Relaxed structures: AuCo2Sn

In AuCo2Sn, the spins of the Co atoms were started parallel, alternating in sign from one plane of Co to the next, or absent. The atoms, the lattice and the sizes of the moments relaxed in each state.

AuCo2Sn (P-6m2), spins ferromagnetic, relaxed in PBEsol (VASP):
{"group": "P-6m2", "cell": {"a": 3.995, "c": 4.678}, "sites": [["Au", "1b", 0, 0, 0.5], ["Co", "2h", "1/3", "2/3", 0.2476], ["Sn", "1e", "2/3", "1/3", 0]]}

AuCo2Sn (P-6m2), spins alternating (0001) planes, relaxed in PBEsol (VASP):
{"group": "P-6m2", "cell": {"a": 3.917, "c": 4.78}, "sites": [["Au", "1a", 0, 0, 0], ["Co", "2h", "1/3", "2/3", 0.2422], ["Sn", "1f", "2/3", "1/3", 0.5]]}

AuCo2Sn (started in P-6m2), spins alternating (10-10) planes, relaxed in PBEsol (VASP):
{"group": "Amm2", "cell": {"a": 4.669, "b": 4.053, "c": 6.808}, "sites": [["Au", "2b", 0.5, 0, 0.0047], ["Co", "4c", 0.2504, 0, 0.6668], ["Sn", "2a", 0, 0, 0.3285]]}

AuCo2Sn (P-6m2), no spin, relaxed in PBEsol (VASP):
{"group": "P-6m2", "cell": {"a": 3.917, "c": 4.779}, "sites": [["Au", "1b", 0, 0, 0.5], ["Co", "2h", "1/3", "2/3", 0.2577], ["Sn", "1e", "2/3", "1/3", 0]]}
